Monoclinic GaBiN2O from first principles

This crystal was modelled from GaVN2O (Cm; itself made from Si2N2O by substitution) by replacing V by Bi.

Structure relaxed by PBEsol in the program VASP. Also run on that structure: the hybrid HSEsol (VASP) and mBJ (VASP). Relaxed separately: the machine-learned potential PET-OMat-S.

Computing times, on virtual CPUs of a shared server
Method | k-points | One run
PBEsol (VASP) | 6×6×5 | 2.9 min on 2 CPUs
mBJ (VASP) | 6×6×5 | 8.3 min on 4 CPUs
HSEsol (VASP) | 3×3×3 | 4.7 min on 12 CPUs
PET-OMat-S | n/a | under 1 s on 1 CPU
One run is the wall time to compute the 10-atom cell from scratch, at fixed geometry with those k-points, plus any analysis of its bands, orbitals and charges, which differs between methods.

An atom moved by 1.1 Å as the cell relaxed, so its bonds may not be those that it was built with. Spin-orbit coupling is left out of the properties listed below, though the crystal holds Bi.

The crystal is monoclinic (Cm). Its primitive cell in extended XYZ format, in Å:
10
Lattice="-2.8129 -5.2844 0.1642 -2.8129 5.2844 0.1642 0.2859 0 -5.4316" pbc="T T T"
N -3.565 -3.404 -1.879
N -2.456 2.391 -4.718
N -2.456 -2.391 -4.718
N -3.565 3.404 -1.879
O -0.237 0 -4.495
O -3.68 0 -1.319
Bi -4.463 -1.83 -0.738
Bi -4.463 1.83 -0.738
Ga -0.834 1.622 -3.914
Ga -0.834 -1.622 -3.914

Ga has 3 N at 1.89 to 1.99 and 1 O at 1.82 Å; Bi has 4 N at 2.14 to 2.32 and 1 O at 2.07 Å.

Band gap (eV): PBEsol gives 0.30, HSEsol gives 0.78, mBJ gives 0.66
Formation energy (eV/atom): PBEsol gives 0.020
Volume per atom (Å³): PBEsol gives 16.10, PET-OMat-S gives 17.06
Bulk modulus (GPa): PET-OMat-S gives 46
Harmonic-mean electron mass (m_e): PBEsol gives 0.331

In PBEsol the gap is indirect; the valence edge is mainly N p; the conduction edge is mainly N p.

At 0 K, PET-OMat-S finds no imaginary vibration in a supercell of 80 atoms.